Monoclinic MgCdZn2SeTe3 from first principles

This crystal was built from Cd2Zn2SeTe3 (Pmm2; itself made from Cd4SeTe3 by substitution) by replacing 50% of the Cd by Mg in an ordered pattern.

Structure relaxed by PBE in the program VASP. Also run on that structure: the hybrid HSE06@PBE (GPAW). Relaxed separately: the machine-learned potential PET-OMAD-S+D3(BJ).

Computing times, on virtual CPUs of a shared server
Method | k-points | One run
PBE (VASP) | 6×3×4 | not given
r2SCAN+rVV10 (VASP) | 6×3×4 | not given
HSE06@PBE (GPAW) | 4×2×3 | 4.6 min on 2 CPUs
PET-OMAD-S+D3(BJ) | n/a | under 1 s on 1 CPU
One run is the wall time to compute the 8-atom cell from scratch, at fixed geometry with those k-points, plus any analysis of its bands, orbitals and charges, which differs between methods.

Spin-orbit coupling is left out of the properties listed below, though the crystal holds Te.

data_MgCdZn2SeTe3
_symmetry_space_group_name_H-M 'Pm'
_symmetry_Int_Tables_number 6
_cell_length_a 6.288
_cell_length_b 4.407
_cell_length_c 8.851
_cell_angle_alpha 90
_cell_angle_beta 90.08
_cell_angle_gamma 90
loop_
_atom_site_label
_atom_site_fract_x
_atom_site_fract_y
_atom_site_fract_z
Zn1 0.0204 0 0.0035
Zn2 0.9948 0 0.4988
Se1 0.2319 0.5 0.0048
Mg1 0.4893 0.5 0.2337
Cd1 0.4904 0.5 0.7622
Te1 0.7625 0 0.2443
Te2 0.2367 0.5 0.4959
Te3 0.774 0 0.7568

At 0 K, PBE finds no imaginary vibration at the zone centre.

Band gap (eV): PBE gives 0.89, HSE06@PBE gives 1.62
Formation energy (eV/atom): PBE gives −0.605, PET-OMAD-S+D3(BJ) gives −0.465
Volume per atom (Å³): PBE gives 30.66, PET-OMAD-S+D3(BJ) gives 28.11
Bulk modulus (GPa): PBE gives 41, PET-OMAD-S+D3(BJ) gives 50
Harmonic-mean electron mass (m_e): PBE gives 0.098
Harmonic-mean hole mass (m_e): PBE gives 0.49

In PBE the gap is nearly direct; the valence edge is mainly Te p; the conduction edge is mainly Zn s and Te s.